Orthorhombic Ga8PAs6Sb from first principles

This crystal was built from In8PAs6Sb (Pmm2; itself made from In4PAs3 by substitution) by replacing In by Ga.

We optimised the atoms and lattice with plane-wave PBEsol in VASP, keeping the symmetry. We then ran r2SCAN+rVV10 (VASP) on the result. For comparison we relaxed it with the machine-learned potential PET-OMAD-S.

Computing times, on virtual CPUs of a shared server
Method | k-points | One run
PBEsol (VASP) | 3×3×5 | 6.3 min on 1 CPU
r2SCAN+rVV10 (VASP) | 3×3×5 | 5.5 min on 4 CPUs
PET-OMAD-S | n/a | under 1 s on 1 CPU
One run is the wall time to compute the 16-atom cell from scratch, at fixed geometry with those k-points, plus any analysis of its bands, orbitals and charges, which differs between methods.

The formation energy's elemental references include orthorhombic P.

The crystal is orthorhombic (Pmm2). Its primitive cell in fractional coordinates:
a, b, c = 8.061, 8.058, 5.67 Å; α, β, γ = 90°, 90°, 90°
P 0 0.5 0.7487
As 0.2441 0.2482 0.2499
As 0 0 0.7509
As 0.2441 0.7518 0.2499
As 0.7559 0.2482 0.2499
As 0.5 0 0.7507
As 0.7559 0.7518 0.2499
Ga 0 0.2538 0.9891
Ga 0.2462 0 0.5022
Ga 0 0.7462 0.9891
Ga 0.2334 0.5 0.4941
Ga 0.5 0.2407 0.0151
Ga 0.7538 0 0.5022
Ga 0.5 0.7593 0.0151
Ga 0.7666 0.5 0.4941
Sb 0.5 0.5 0.749

Property | Method and value
Band gap (eV) | PBEsol gives 0.31, r2SCAN+rVV10 gives 0.78
Formation energy (eV/atom) | PBEsol gives −0.282, PET-OMAD-S gives −0.286
Volume per atom (Å³) | PBEsol gives 23.02, PET-OMAD-S gives 23.02
Bulk modulus (GPa) | PET-OMAD-S gives 63
Harmonic-mean electron mass (m_e) | PBEsol gives 0.026
Harmonic-mean hole mass (m_e) | PBEsol gives 0.06

In PBEsol the gap is direct; the conduction edge is mainly Ga s and As s. The tight-binding model GFN1-xTB has no result, as its cell changes shape by over a third as it relaxes.

At 0 K, PET-OMAD-S finds no imaginary vibration in a supercell of 32 atoms.